Crystal record: Fe3Co3Pt2 (Fmmm)

Fe3Co3Pt2 was modelled from Fe3Co3Pd2 (Fmmm; itself made from Fe5Co3 by substitution) by replacing Pd by Pt.

How was it computed?
We optimised the atoms and lattice with plane-wave PBEsol, keeping the symmetry. We then ran the hybrid HSE06 on the result. For comparison we relaxed it with the machine-learned potential SevenNet-l3i5.

Computing times, on virtual CPUs of a shared AMD EPYC server
Method | k-points | One run
PBEsol | 9×9×9 | 2 min on 1 CPU
r2SCAN | 9×9×9 | 86 s on 2 CPUs
HSE06 | 7×7×7 | 1.7 min on 12 CPUs
SevenNet-l3i5 | n/a | under 1 s on 1 CPU
PBEsol+DMFT (w2dynamics) | 8×8×8 | not given
One run is the wall time to compute the 8-atom cell from scratch, at fixed geometry with those k-points, plus any analysis of its bands, orbitals and charges, which differs between methods. DMFT's k-points and times are for primitive cells, which can have fewer atoms, and one run covers its bands and all the iterations of its loop.

HSE06 tends to make a metal's bands too wide and its moments too large, so a GGA is often nearer to measurement. Bulk Fe3Co3Pt2 was computed with parallel spins. At its relaxed geometry under PBEsol, the lower of two antiparallel starts ends about 70 meV per magnetic atom higher, and no other order was tried.

Where are the atoms?
{"space_group": "Fmmm (No. 69)", "abc_angstrom": [7.253, 7.29, 7.29], "angles": [90, 90, 90], "sites": [["Fe", "4a", 0, 0, 0], ["Fe", "8c", 0, 0.25, 0.25], ["Co", "8e", 0.25, 0.25, 0], ["Co", "4b", 0, 0, 0.5], ["Pt", "8d", 0.25, 0, 0.25]]}

What does the calculation predict?
Formation energy (eV/atom): PBEsol gives −0.078, SevenNet-l3i5 gives −0.159
Spin moment per atom (μB): PBEsol gives 1.70, HSE06 gives 2.01
Volume per atom (Å³): PBEsol gives 12.05, SevenNet-l3i5 gives 12.42
Bulk modulus (GPa): SevenNet-l3i5 gives 246

It has no band gap in PBEsol, and the states at the Fermi level are mainly Co d and Fe d. It has none in HSE06 either. The force field EAM disagrees on the bulk modulus, giving 178 GPa. Dynamical mean-field theory (PBEsol+DMFT in w2dynamics; U = 7.3 eV and J = 0.88 eV on Co d; U = 6.6 eV and J = 0.82 eV on Fe d) describes the paramagnet at 600 K. Such results depend on U and J. The paramagnet is a bad metal, in which d electrons of Fe scatter too strongly to form quasiparticles, so it has no mass enhancement. It has unscreened d moments of up to 2.3 μB.

What is known of its stability?
At 0 K, PBEsol finds no imaginary vibration at the zone centre, though SevenNet-l3i5 finds it unstable, with imaginary vibration at the zone centre (down to 53i cm⁻¹).